Relaxed structures: Tl3AsS3

Hydrostatic pressure was applied to Tl3AsS3. The atoms and the lattice relaxed at each pressure.

Tl3AsS3 (R3m), at 0.5 GPa, relaxed in PBEsol (VASP):
{"group": "R3m", "cell": {"a": 9.39, "c": 6.923}, "sites": [["As", "3a", 0, 0, 0.2979], ["S", "9b", 0.0833, 0.5416, 0.8194], ["Tl", "9b", 0.0778, 0.5389, 0.385]]}

Tl3AsS3 (R3m), at 1 GPa, relaxed in PBEsol (VASP):
{"group": "R3m", "cell": {"a": 9.338, "c": 6.882}, "sites": [["As", "3a", 0, 0, 0.2994], ["S", "9b", 0.0822, 0.5411, 0.8198], ["Tl", "9b", 0.079, 0.5395, 0.3841]]}

Tl3AsS3 (R3m), at 1.5 GPa, relaxed in PBEsol (VASP):
{"group": "R3m", "cell": {"a": 9.291, "c": 6.846}, "sites": [["As", "3a", 0, 0, 0.3008], ["S", "9b", 0.0813, 0.5406, 0.8201], ["Tl", "9b", 0.0799, 0.5399, 0.3833]]}
